Tetragonal CrCo6Sn from first principles

This crystal was modelled from CrRh6Sn (P4/mmm) by replacing Rh by Co.

How was it computed?
Quantum ESPRESSO relaxed the cell in PBEsol, with GBRV 1.5 ultrasoft PBEsol pseudopotentials, cutoffs of 60 Ry for the orbitals and 480 Ry for the density, and Gaussian smearing of 0.1 eV. That geometry also served for BLYP+SOC (VASP). A copy was also relaxed with the machine-learned potential PET-OMat-S and MS1 (VASP).

Computing times, on virtual CPUs of a shared Intel Xeon server
Method | k-points | One run
PBEsol (Quantum ESPRESSO) | 9×9×5 | 4.9 min on 8 CPUs
BLYP+SOC (VASP) | 9×9×5 | not given
MS1 (VASP) | 9×9×5 | not given
PET-OMat-S | n/a | under 1 s on 1 CPU
PBEsol+DMFT (w2dynamics) | 12×12×6 | not given
One run is the wall time to compute the 8-atom cell from scratch, at fixed geometry with those k-points, plus any analysis of its bands, orbitals and charges, which differs between methods. DMFT's k-points and times are for primitive cells, which can have fewer atoms, and one run covers its bands and all the iterations of its loop.

MS1 is a meta-GGA “made simple”, with one fitted parameter. The density of states is a broadened average over interpolated bands, and can be 20% or more from the value at the Fermi level itself. Bulk CrCo6Sn was computed with parallel spins. At its relaxed geometry under PBEsol, one antiparallel start ends within 15 meV per magnetic atom, so the true order is left open.

Where are the atoms?
The crystal is tetragonal (P4/mmm). Its primitive cell in POSCAR format:
CrCo6Sn
1.0
3.5741 0 0
0 3.5741 0
0 0 7.0816
Cr Co Sn
1 6 1
Direct
0 0 0
0.5 0.5 0
0.5 0.5 0.5
0 0.5 0.2286
0 0.5 0.7714
0.5 0 0.2286
0.5 0 0.7714
0 0 0.5

What does the calculation predict?
Formation energy (eV/atom): PET-OMat-S gives 0.047
Spin moment per atom (μB): BLYP+SOC gives 0.00, MS1 gives 1.57
Volume per atom (Å³): PET-OMat-S gives 11.67
Bulk modulus (GPa): PET-OMat-S gives 158
Density of states at E_F (states/eV per atom): BLYP+SOC gives 1.08, MS1 gives 0.71

r2SCAN in the program GPAW has no result, as it didn't converge within the allowed steps. Dynamical mean-field theory (PBEsol+DMFT in w2dynamics; U = 7.3 eV and J = 0.88 eV on Co d; U = 4.5 eV and J = 0.7 eV on Cr d) describes the paramagnet at 600 K. Such results depend on U and J. The paramagnet is a Fermi liquid. It has a mass enhancement of 1.7 and no large unscreened d moment.

What is known of its stability?
At 0 K, PET-OMat-S finds no imaginary vibration in a supercell of 32 atoms. In PBEsol it is unstable against its elements.